Relaxed structures: Ca2MgAu4Ga3

In Ca2MgAu4Ga3, one Au atom in 16 (site 1 of 3) was replaced by Li or Cu. All runs used one cell of 40 atoms, in which the atoms and the lattice relaxed.

Ca2MgAu4Ga3 (P-4m2), relaxed in PBEsol (our DFT code):
{"group": "P-4m2", "cell": {"a": 4.314, "c": 10.937}, "sites": [["Au", "1c", 0.5, 0.5, 0.5], ["Au", "1d", 0, 0, 0.5], ["Au", "2g", 0, 0.5, 0.8573], ["Ca", "2g", 0, 0.5, 0.262], ["Ga", "1b", 0.5, 0.5, 0], ["Ga", "2g", 0, 0.5, 0.6294], ["Mg", "1a", 0, 0, 0]]}

Ca2MgAu4Ga3 (P-4m2), relaxed in SOGGA11 (VASP):
{"group": "P-4m2", "cell": {"a": 4.423, "c": 11.0}, "sites": [["Au", "1c", 0.5, 0.5, 0.5], ["Au", "1d", 0, 0, 0.5], ["Au", "2g", 0, 0.5, 0.8604], ["Ca", "2g", 0, 0.5, 0.2609], ["Ga", "1b", 0.5, 0.5, 0], ["Ga", "2g", 0, 0.5, 0.6282], ["Mg", "1a", 0, 0, 0]]}

Ca2MgAu4Ga3 (P-4m2), relaxed in HSE06 (our DFT code):
{"group": "P-4m2", "cell": {"a": 4.386, "c": 10.956}, "sites": [["Au", "1c", 0.5, 0.5, 0.5], ["Au", "1d", 0, 0, 0.5], ["Au", "2g", 0, 0.5, 0.858], ["Ca", "2g", 0, 0.5, 0.262], ["Ga", "1b", 0.5, 0.5, 0], ["Ga", "2g", 0, 0.5, 0.628], ["Mg", "1a", 0, 0, 0]]}

Li substituting for Au (site 1 of 3) in Ca2MgAu4Ga3 (P-4m2), 1 in 16, relaxed in r2SCAN (our DFT code):
{"group": "I-4m2", "cell": {"a": 8.663, "c": 22.007}, "sites": [["Au", "2d", 0, 0.5, 0.75], ["Au", "4e", 0, 0, 0.2457], ["Au", "8h", 0.2394, 0.2606, 0.25], ["Au", "8i", 0, 0.2474, 0.5735], ["Au", "8i", 0, 0.2541, 0.0688], ["Ca", "8i", 0, 0.2466, 0.3698], ["Ca", "8i", 0, 0.2525, 0.8693], ["Ga", "2a", 0, 0, 0], ["Ga", "2b", 0, 0, 0.5], ["Ga", "4f", 0, 0.5, 0.5036], ["Ga", "8i", 0, 0.2482, 0.1823], ["Ga", "8i", 0, 0.2494, 0.6884], ["Li", "2c", 0, 0.5, 0.25], ["Mg", "8g", 0.2466, 0.2466, 0.5]]}

Li substituting for Au (site 1 of 3) in Ca2MgAu4Ga3 (P-4m2), 1 in 16, relaxed in PBEsol (our DFT code):
{"group": "I-4m2", "cell": {"a": 8.587, "c": 22.007}, "sites": [["Au", "2d", 0, 0.5, 0.75], ["Au", "4e", 0, 0, 0.2463], ["Au", "8h", 0.2409, 0.2591, 0.25], ["Au", "8i", 0, 0.2475, 0.5737], ["Au", "8i", 0, 0.2539, 0.0696], ["Ca", "8i", 0, 0.247, 0.3698], ["Ca", "8i", 0, 0.2521, 0.8691], ["Ga", "2a", 0, 0, 0], ["Ga", "2b", 0, 0, 0.5], ["Ga", "4f", 0, 0.5, 0.5034], ["Ga", "8i", 0, 0.2492, 0.6878], ["Ga", "8i", 0, 0.2493, 0.1827], ["Li", "2c", 0, 0.5, 0.25], ["Mg", "8g", 0.2469, 0.2469, 0.5]]}

Li substituting for Au (site 1 of 3) in Ca2MgAu4Ga3 (P-4m2), 1 in 16, relaxed in SOGGA11 (VASP):
{"group": "I-4m2", "cell": {"a": 8.827, "c": 22.028}, "sites": [["Au", "2d", 0, 0.5, 0.75], ["Au", "4e", 0, 0, 0.2462], ["Au", "8h", 0.2398, 0.2602, 0.25], ["Au", "8i", 0, 0.2477, 0.5719], ["Au", "8i", 0, 0.2536, 0.0683], ["Ca", "8i", 0, 0.2475, 0.3697], ["Ca", "8i", 0, 0.2517, 0.8696], ["Ga", "2a", 0, 0, 0], ["Ga", "2b", 0, 0, 0.5], ["Ga", "4f", 0, 0.5, 0.5029], ["Ga", "8i", 0, 0.2491, 0.1837], ["Ga", "8i", 0, 0.2498, 0.6889], ["Li", "2c", 0, 0.5, 0.25], ["Mg", "8g", 0.2476, 0.2476, 0.5]]}

Li substituting for Au (site 1 of 3) in Ca2MgAu4Ga3 (P-4m2), 1 in 16, relaxed in HSE06 (our DFT code):
{"group": "I-4m2", "cell": {"a": 8.732, "c": 22.053}, "sites": [["Au", "2d", 0, 0.5, 0.75], ["Au", "4e", 0, 0, 0.2462], ["Au", "8h", 0.2394, 0.2606, 0.25], ["Au", "8i", 0, 0.2471, 0.5736], ["Au", "8i", 0, 0.2551, 0.0688], ["Ca", "8i", 0, 0.2465, 0.3698], ["Ca", "8i", 0, 0.253, 0.8692], ["Ga", "2a", 0, 0, 0], ["Ga", "2b", 0, 0, 0.5], ["Ga", "4f", 0, 0.5, 0.5039], ["Ga", "8i", 0, 0.2465, 0.1826], ["Ga", "8i", 0, 0.2496, 0.6889], ["Li", "2c", 0, 0.5, 0.25], ["Mg", "8g", 0.2466, 0.2466, 0.5]]}

Cu substituting for Au (site 1 of 3) in Ca2MgAu4Ga3 (P-4m2), 1 in 16, relaxed in r2SCAN (our DFT code):
{"group": "I-4m2", "cell": {"a": 8.649, "c": 21.936}, "sites": [["Au", "2d", 0, 0.5, 0.75], ["Au", "4e", 0, 0, 0.2467], ["Au", "8h", 0.2466, 0.2534, 0.25], ["Au", "8i", 0, 0.2492, 0.0716], ["Au", "8i", 0, 0.2496, 0.5718], ["Ca", "8i", 0, 0.2472, 0.8686], ["Ca", "8i", 0, 0.25, 0.369], ["Cu", "2c", 0, 0.5, 0.25], ["Ga", "2a", 0, 0, 0], ["Ga", "2b", 0, 0, 0.5], ["Ga", "4f", 0, 0.5, 0.5006], ["Ga", "8i", 0, 0.2493, 0.6863], ["Ga", "8i", 0, 0.2624, 0.1862], ["Mg", "8g", 0.2498, 0.2498, 0.5]]}

Cu substituting for Au (site 1 of 3) in Ca2MgAu4Ga3 (P-4m2), 1 in 16, relaxed in PBEsol (our DFT code):
{"group": "I-4m2", "cell": {"a": 8.579, "c": 21.922}, "sites": [["Au", "2d", 0, 0.5, 0.75], ["Au", "4e", 0, 0, 0.2469], ["Au", "8h", 0.2477, 0.2523, 0.25], ["Au", "8i", 0, 0.2488, 0.0723], ["Au", "8i", 0, 0.2499, 0.572], ["Ca", "8i", 0, 0.247, 0.8684], ["Ca", "8i", 0, 0.2504, 0.3689], ["Cu", "2c", 0, 0.5, 0.25], ["Ga", "2a", 0, 0, 0], ["Ga", "2b", 0, 0, 0.5], ["Ga", "4f", 0, 0.5, 0.5002], ["Ga", "8i", 0, 0.2488, 0.6858], ["Ga", "8i", 0, 0.2631, 0.1864], ["Mg", "8g", 0.2498, 0.2498, 0]]}

Cu substituting for Au (site 1 of 3) in Ca2MgAu4Ga3 (P-4m2), 1 in 16, relaxed in SOGGA11 (VASP):
{"group": "I-4m2", "cell": {"a": 8.815, "c": 22.027}, "sites": [["Au", "2d", 0, 0.5, 0.75], ["Au", "4e", 0, 0, 0.2482], ["Au", "8h", 0.2464, 0.2536, 0.25], ["Au", "8i", 0, 0.2497, 0.5705], ["Au", "8i", 0, 0.2503, 0.0702], ["Ca", "8i", 0, 0.2487, 0.8693], ["Ca", "8i", 0, 0.2493, 0.3697], ["Cu", "2c", 0, 0.5, 0.25], ["Ga", "2a", 0, 0, 0], ["Ga", "2b", 0, 0, 0.5], ["Ga", "4f", 0, 0.5, 0.5005], ["Ga", "8i", 0, 0.2501, 0.6867], ["Ga", "8i", 0, 0.2558, 0.1864], ["Mg", "8g", 0.2498, 0.2498, 0.5]]}

Cu substituting for Au (site 1 of 3) in Ca2MgAu4Ga3 (P-4m2), 1 in 16, relaxed in HSE06 (our DFT code):
{"group": "I-4m2", "cell": {"a": 8.73, "c": 21.951}, "sites": [["Au", "2d", 0, 0.5, 0.75], ["Au", "4e", 0, 0, 0.2471], ["Au", "8h", 0.247, 0.253, 0.25], ["Au", "8i", 0, 0.2495, 0.5718], ["Au", "8i", 0, 0.2495, 0.0716], ["Ca", "8i", 0, 0.2477, 0.8685], ["Ca", "8i", 0, 0.2502, 0.3689], ["Cu", "2c", 0, 0.5, 0.25], ["Ga", "2a", 0, 0, 0], ["Ga", "2b", 0, 0, 0.5], ["Ga", "4f", 0, 0.5, 0.5007], ["Ga", "8i", 0, 0.2495, 0.6868], ["Ga", "8i", 0, 0.2604, 0.1868], ["Mg", "8g", 0.2498, 0.2498, 0.5]]}
